Relaxed structures: Pb2CoTeO6

In Pb2CoTeO6, one Co atom in 4 was replaced by Cr, Ni or Ga. All runs used one cell of 40 atoms, in which the atoms and the lattice relaxed.

Pb2CoTeO6 (C2/m), spin-polarized, relaxed in r2SCAN:
{"group": "C2/m", "cell": {"a": 9.716, "b": 5.672, "c": 5.777, "beta": 125.95}, "sites": [["Co", "2a", 0, 0, 0], ["O", "4i", 0.242, 0.5, 0.7996], ["O", "8j", 0.0335, 0.2584, 0.2999], ["Pb", "4i", 0.2479, 0, 0.7402], ["Te", "2d", 0, 0.5, 0.5]]}

Pb2CoTeO6 (C2/m), spin-polarized, relaxed in PBEsol:
{"group": "C2/m", "cell": {"a": 9.633, "b": 5.669, "c": 5.803, "beta": 126.5}, "sites": [["Co", "2a", 0, 0, 0], ["O", "4i", 0.2492, 0.5, 0.8133], ["O", "8j", 0.0365, 0.2551, 0.3006], ["Pb", "4i", 0.2489, 0, 0.7403], ["Te", "2d", 0, 0.5, 0.5]]}

Pb2CoTeO6 (C2/m), spin-polarized, relaxed in r2SCAN+rVV10:
{"group": "C2/m", "cell": {"a": 9.686, "b": 5.646, "c": 5.75, "beta": 125.93}, "sites": [["Co", "2a", 0, 0, 0], ["O", "4i", 0.2424, 0.5, 0.7994], ["O", "8j", 0.0328, 0.2577, 0.2983], ["Pb", "4i", 0.2482, 0, 0.7413], ["Te", "2d", 0, 0.5, 0.5]]}

Cr substituting for Co in Pb2CoTeO6 (C2/m), 1 in 4, spin-polarized, relaxed in PBEsol:
{"group": "C2/m", "cell": {"a": 11.4, "b": 11.234, "c": 9.739, "beta": 125.69}, "sites": [["Co", "2b", 0, 0.5, 0], ["Co", "4h", 0, 0.2535, 0.5], ["Cr", "2a", 0, 0, 0], ["O", "4i", 0.0934, 0, 0.2478], ["O", "4i", 0.1002, 0.5, 0.2548], ["O", "8j", 0.0987, 0.2498, 0.7564], ["O", "8j", 0.1424, 0.1237, 0.5287], ["O", "8j", 0.1429, 0.1249, 0.0357], ["O", "8j", 0.1464, 0.3733, 0.0335], ["O", "8j", 0.147, 0.3763, 0.5383], ["Pb", "4i", 0.1276, 0.5, 0.7512], ["Pb", "4i", 0.1294, 0, 0.7455], ["Pb", "8j", 0.1297, 0.2524, 0.2515], ["Te", "4e", 0.25, 0.25, 0], ["Te", "4i", 0.2482, 0, 0.4967]]}

Ni substituting for Co in Pb2CoTeO6 (C2/m), 1 in 4, spin-polarized, relaxed in r2SCAN:
{"group": "C2/m", "cell": {"a": 11.506, "b": 11.321, "c": 9.724, "beta": 125.82}, "sites": [["Co", "2b", 0, 0.5, 0], ["Co", "4h", 0, 0.2501, 0.5], ["Ni", "2a", 0, 0, 0], ["O", "4i", 0.1006, 0.5, 0.2582], ["O", "4i", 0.1011, 0, 0.2588], ["O", "8j", 0.1014, 0.2505, 0.7586], ["O", "8j", 0.1475, 0.1292, 0.0324], ["O", "8j", 0.149, 0.1209, 0.5326], ["O", "8j", 0.149, 0.3792, 0.5328], ["O", "8j", 0.1499, 0.3713, 0.0327], ["Pb", "4i", 0.1293, 0, 0.7513], ["Pb", "4i", 0.1299, 0.5, 0.7525], ["Pb", "8j", 0.1295, 0.2479, 0.2515], ["Te", "4e", 0.25, 0.25, 0], ["Te", "4i", 0.2498, 0.5, 0.4996]]}

Ni substituting for Co in Pb2CoTeO6 (C2/m), 1 in 4, spin-polarized, relaxed in PBEsol:
{"group": "C2/m", "cell": {"a": 11.553, "b": 11.309, "c": 9.646, "beta": 126.33}, "sites": [["Co", "2b", 0, 0.5, 0], ["Co", "4h", 0, 0.2494, 0.5], ["Ni", "2a", 0, 0, 0], ["O", "4i", 0.0925, 0.5, 0.2499], ["O", "4i", 0.0967, 0, 0.2561], ["O", "8j", 0.0945, 0.251, 0.7506], ["O", "8j", 0.1479, 0.1274, 0.0342], ["O", "8j", 0.1486, 0.3777, 0.5342], ["O", "8j", 0.1498, 0.3726, 0.036], ["O", "8j", 0.1507, 0.1227, 0.5382], ["Pb", "4i", 0.1292, 0, 0.7523], ["Pb", "4i", 0.1303, 0.5, 0.7508], ["Pb", "8j", 0.1291, 0.247, 0.2502], ["Te", "4e", 0.25, 0.25, 0], ["Te", "4i", 0.2491, 0.5, 0.4979]]}

Ni substituting for Co in Pb2CoTeO6 (C2/m), 1 in 4, spin-polarized, relaxed in r2SCAN+rVV10:
{"group": "C2/m", "cell": {"a": 11.459, "b": 11.272, "c": 9.69, "beta": 125.84}, "sites": [["Co", "2b", 0, 0.5, 0], ["Co", "4h", 0, 0.25, 0.5], ["Ni", "2a", 0, 0, 0], ["O", "4i", 0.1006, 0.5, 0.2576], ["O", "4i", 0.1011, 0, 0.2582], ["O", "8j", 0.1014, 0.2506, 0.758], ["O", "8j", 0.1468, 0.1289, 0.0316], ["O", "8j", 0.1483, 0.1211, 0.5319], ["O", "8j", 0.1483, 0.379, 0.532], ["O", "8j", 0.1492, 0.3715, 0.032], ["Pb", "4i", 0.1287, 0, 0.7512], ["Pb", "4i", 0.1293, 0.5, 0.752], ["Pb", "8j", 0.129, 0.248, 0.2513], ["Te", "4e", 0.25, 0.25, 0], ["Te", "4i", 0.2498, 0.5, 0.4996]]}

Ga substituting for Co in Pb2CoTeO6 (C2/m), 1 in 4, spin-polarized, relaxed in PBEsol:
{"group": "C2/m", "cell": {"a": 11.417, "b": 11.254, "c": 9.739, "beta": 125.7}, "sites": [["Co", "2b", 0, 0.5, 0], ["Co", "4h", 0, 0.2518, 0.5], ["Ga", "2a", 0, 0, 0], ["O", "4i", 0.0953, 0, 0.247], ["O", "4i", 0.0989, 0.5, 0.2527], ["O", "8j", 0.0984, 0.2523, 0.7571], ["O", "8j", 0.1419, 0.1261, 0.0333], ["O", "8j", 0.1426, 0.124, 0.5294], ["O", "8j", 0.1455, 0.3762, 0.5358], ["O", "8j", 0.1491, 0.3739, 0.0357], ["Pb", "4i", 0.1267, 0.5, 0.7504], ["Pb", "4i", 0.1297, 0, 0.7461], ["Pb", "8j", 0.1301, 0.2523, 0.2523], ["Te", "4e", 0.25, 0.25, 0], ["Te", "4i", 0.2492, 0, 0.4976]]}

Ga substituting for Co in Pb2CoTeO6 (C2/m), 1 in 4, spin-polarized, relaxed in r2SCAN+rVV10:
{"group": "C2/m", "cell": {"a": 11.402, "b": 11.279, "c": 9.739, "beta": 125.55}, "sites": [["Co", "2b", 0, 0.5, 0], ["Co", "4h", 0, 0.2501, 0.5], ["Ga", "2a", 0, 0, 0], ["O", "4i", 0.1014, 0, 0.2512], ["O", "4i", 0.1053, 0.5, 0.2625], ["O", "8j", 0.103, 0.2545, 0.7561], ["O", "8j", 0.1377, 0.1255, 0.0237], ["O", "8j", 0.1441, 0.1211, 0.5254], ["O", "8j", 0.1471, 0.3731, 0.0334], ["O", "8j", 0.1471, 0.3791, 0.5331], ["Pb", "4i", 0.1263, 0.5, 0.7496], ["Pb", "4i", 0.1302, 0, 0.749], ["Pb", "8j", 0.129, 0.2533, 0.2526], ["Te", "4e", 0.25, 0.25, 0], ["Te", "4i", 0.2487, 0, 0.496]]}
